Relaxed structures: La3Pd4Zn4

In La3Pd4Zn4, every Zn atom was replaced by Cu, Ag, Cd or Hg. Each began in the structure of La3Pd4Zn4, and the atoms and the lattice relaxed within its symmetry.

La3Pd4Zn4 (Immm), relaxed in r2SCAN (our DFT code):
{"group": "Immm", "cell": {"a": 4.203, "b": 7.427, "c": 14.425}, "sites": [["La", "2a", 0, 0, 0], ["La", "4j", 0, 0.5, 0.13], ["Pd", "4h", 0, 0.1984, 0.5], ["Pd", "4i", 0, 0, 0.216], ["Zn", "8l", 0, 0.3097, 0.3268]]}

La3Pd4Zn4 (Immm), relaxed in PBEsol (our DFT code):
{"group": "Immm", "cell": {"a": 4.172, "b": 7.33, "c": 14.244}, "sites": [["La", "2a", 0, 0, 0], ["La", "4j", 0, 0.5, 0.129], ["Pd", "4h", 0, 0.197, 0.5], ["Pd", "4i", 0, 0, 0.2165], ["Zn", "8l", 0, 0.3085, 0.3263]]}

La3Pd4Zn4 (Immm), relaxed in OFR2 (VASP):
{"group": "Immm", "cell": {"a": 4.176, "b": 7.35, "c": 14.32}, "sites": [["La", "2a", 0, 0, 0], ["La", "4j", 0, 0.5, 0.1298], ["Pd", "4h", 0, 0.1974, 0.5], ["Pd", "4i", 0, 0, 0.2165], ["Zn", "8l", 0, 0.3094, 0.3272]]}

La3Pd4Zn4 (Immm), relaxed in HSE06 (our DFT code):
{"group": "Immm", "cell": {"a": 4.185, "b": 7.555, "c": 14.485}, "sites": [["La", "2a", 0, 0, 0], ["La", "4j", 0, 0.5, 0.1294], ["Pd", "4h", 0, 0.1974, 0.5], ["Pd", "4i", 0, 0, 0.2159], ["Zn", "8l", 0, 0.3078, 0.3265]]}

La3Pd4Cu4 (Immm), relaxed in PBEsol (our DFT code):
{"group": "Immm", "cell": {"a": 4.22, "b": 6.956, "c": 14.111}, "sites": [["Cu", "8l", 0, 0.3135, 0.3261], ["La", "2a", 0, 0, 0], ["La", "4j", 0, 0.5, 0.1337], ["Pd", "4h", 0, 0.1961, 0.5], ["Pd", "4i", 0, 0, 0.2157]]}

La3Pd4Cu4 (Immm), relaxed in OFR2 (VASP):
{"group": "Immm", "cell": {"a": 4.216, "b": 6.979, "c": 14.21}, "sites": [["Cu", "8l", 0, 0.3148, 0.3278], ["La", "2a", 0, 0, 0], ["La", "4j", 0, 0.5, 0.1347], ["Pd", "4h", 0, 0.1954, 0.5], ["Pd", "4i", 0, 0, 0.216]]}

La3Pd4Cu4 (Immm), relaxed in HSE06 (our DFT code):
{"group": "Immm", "cell": {"a": 4.255, "b": 7.138, "c": 14.385}, "sites": [["Cu", "8l", 0, 0.3138, 0.3273], ["La", "2a", 0, 0, 0], ["La", "4j", 0, 0.5, 0.1351], ["Pd", "4h", 0, 0.1938, 0.5], ["Pd", "4i", 0, 0, 0.216]]}

La3Pd4Ag4 (Immm), unstable to distortion according to a learned potential, relaxed in PBEsol (our DFT code):
{"group": "Immm", "cell": {"a": 4.239, "b": 7.571, "c": 14.544}, "sites": [["Ag", "8l", 0, 0.308, 0.3271], ["La", "2a", 0, 0, 0], ["La", "4j", 0, 0.5, 0.1287], ["Pd", "4h", 0, 0.1831, 0.5], ["Pd", "4i", 0, 0, 0.2241]]}

La3Pd4Ag4 (Immm), unstable to distortion according to a learned potential, relaxed in OFR2 (VASP):
{"group": "Immm", "cell": {"a": 4.241, "b": 7.574, "c": 14.639}, "sites": [["Ag", "8l", 0, 0.3087, 0.328], ["La", "2a", 0, 0, 0], ["La", "4j", 0, 0.5, 0.129], ["Pd", "4h", 0, 0.1837, 0.5], ["Pd", "4i", 0, 0, 0.2246]]}

La3Pd4Ag4 (Immm), unstable to distortion according to a learned potential, relaxed in HSE06 (our DFT code):
{"group": "Immm", "cell": {"a": 4.259, "b": 7.771, "c": 14.829}, "sites": [["Ag", "8l", 0, 0.309, 0.3282], ["La", "2a", 0, 0, 0], ["La", "4j", 0, 0.5, 0.1297], ["Pd", "4h", 0, 0.1813, 0.5], ["Pd", "4i", 0, 0, 0.2266]]}

La3Pd4Cd4 (Immm), relaxed in PBEsol (our DFT code):
{"group": "Immm", "cell": {"a": 4.174, "b": 7.951, "c": 14.796}, "sites": [["Cd", "8l", 0, 0.3075, 0.3276], ["La", "2a", 0, 0, 0], ["La", "4j", 0, 0.5, 0.1215], ["Pd", "4h", 0, 0.1867, 0.5], ["Pd", "4i", 0, 0, 0.2284]]}

La3Pd4Cd4 (Immm), relaxed in HSE06 (our DFT code):
{"group": "Immm", "cell": {"a": 4.209, "b": 8.111, "c": 15.06}, "sites": [["Cd", "8l", 0, 0.3076, 0.3277], ["La", "2a", 0, 0, 0], ["La", "4j", 0, 0.5, 0.1219], ["Pd", "4h", 0, 0.1884, 0.5], ["Pd", "4i", 0, 0, 0.2283]]}

La3Pd4Hg4 (Immm), relaxed in r2SCAN (our DFT code):
{"group": "Immm", "cell": {"a": 4.208, "b": 8.038, "c": 15.134}, "sites": [["Hg", "8l", 0, 0.3054, 0.3325], ["La", "2a", 0, 0, 0], ["La", "4j", 0, 0.5, 0.1268], ["Pd", "4h", 0, 0.1805, 0.5], ["Pd", "4i", 0, 0, 0.2263]]}

La3Pd4Hg4 (Immm), relaxed in PBEsol (our DFT code):
{"group": "Immm", "cell": {"a": 4.165, "b": 7.948, "c": 14.926}, "sites": [["Hg", "8l", 0, 0.3052, 0.3317], ["La", "2a", 0, 0, 0], ["La", "4j", 0, 0.5, 0.1259], ["Pd", "4h", 0, 0.1801, 0.5], ["Pd", "4i", 0, 0, 0.2273]]}

La3Pd4Hg4 (Immm), relaxed in OFR2 (VASP):
{"group": "Immm", "cell": {"a": 4.165, "b": 7.971, "c": 15.037}, "sites": [["Hg", "8l", 0, 0.3054, 0.3325], ["La", "2a", 0, 0, 0], ["La", "4j", 0, 0.5, 0.1261], ["Pd", "4h", 0, 0.1803, 0.5], ["Pd", "4i", 0, 0, 0.2277]]}

La3Pd4Hg4 (Immm), relaxed in HSE06 (our DFT code):
{"group": "Immm", "cell": {"a": 4.207, "b": 8.083, "c": 15.131}, "sites": [["Hg", "8l", 0, 0.3049, 0.3317], ["La", "2a", 0, 0, 0], ["La", "4j", 0, 0.5, 0.1269], ["Pd", "4h", 0, 0.1814, 0.5], ["Pd", "4i", 0, 0, 0.2262]]}

La3Pd4Ag4 (Immm), held on the lattice of La3Pd4Zn4, relaxed in r2SCAN (our DFT code):
{"group": "Immm", "cell": {"a": 4.202, "b": 7.427, "c": 14.426}, "sites": [["Ag", "8l", 0, 0.3069, 0.3271], ["La", "2a", 0, 0, 0], ["La", "4j", 0, 0.5, 0.1276], ["Pd", "4h", 0, 0.1861, 0.5], ["Pd", "4i", 0, 0, 0.2221]]}

La3Pd4Ag4 (Immm), held on the lattice of La3Pd4Zn4, relaxed in PBEsol (our DFT code):
{"group": "Immm", "cell": {"a": 4.172, "b": 7.33, "c": 14.244}, "sites": [["Ag", "8l", 0, 0.3061, 0.3264], ["La", "2a", 0, 0, 0], ["La", "4j", 0, 0.5, 0.1272], ["Pd", "4h", 0, 0.186, 0.5], ["Pd", "4i", 0, 0, 0.2212]]}

La3Pd4Ag4 (Immm), held on the lattice of La3Pd4Zn4, relaxed in OFR2 (VASP):
{"group": "Immm", "cell": {"a": 4.177, "b": 7.351, "c": 14.325}, "sites": [["Ag", "8l", 0, 0.3065, 0.327], ["La", "2a", 0, 0, 0], ["La", "4j", 0, 0.5, 0.1275], ["Pd", "4h", 0, 0.1863, 0.5], ["Pd", "4i", 0, 0, 0.2216]]}

La3Pd4Ag4 (Immm), held on the lattice of La3Pd4Zn4, relaxed in HSE06 (our DFT code):
{"group": "Immm", "cell": {"a": 4.186, "b": 7.554, "c": 14.487}, "sites": [["Ag", "8l", 0, 0.3074, 0.3275], ["La", "2a", 0, 0, 0], ["La", "4j", 0, 0.5, 0.1284], ["Pd", "4h", 0, 0.1835, 0.5], ["Pd", "4i", 0, 0, 0.2243]]}
